Relaxed structures: CdZnSe2

The amount of Cu in CdZnSe2 was varied, by putting it in place of one Cd atom in cells of 32 and 16 atoms. In each cell the atoms and the lattice relaxed.

Cu substituting for Cd in CdZnSe2 (P-4m2), 12.5% Cu, relaxed in PBEsol (GPAW):
{"group": "I-42m", "cell": {"a": 11.555, "c": 11.742}, "sites": [["Cd", "2a", 0, 0, 0], ["Cd", "4c", 0, 0.5, 0], ["Cd", "8i", 0.2459, 0.2459, 0.5019], ["Cu", "2b", 0, 0, 0.5], ["Se", "8i", 0.1148, 0.1148, 0.6273], ["Se", "8i", 0.1263, 0.1263, 0.136], ["Se", "16j", 0.1252, 0.3737, 0.8624], ["Zn", "16j", 0.0014, 0.2465, 0.7467]]}

Cu substituting for Cd in CdZnSe2 (P-4m2), 25% Cu, relaxed in PBEsol (GPAW):
{"group": "I-4m2", "cell": {"a": 8.122, "c": 11.628}, "sites": [["Cd", "2d", 0, 0.5, 0.75], ["Cd", "4e", 0, 0, 0.2552], ["Cu", "2c", 0, 0.5, 0.25], ["Se", "8i", 0, 0.2484, 0.8865], ["Se", "8i", 0, 0.2667, 0.3788], ["Zn", "8g", 0.2466, 0.2466, 0.5]]}
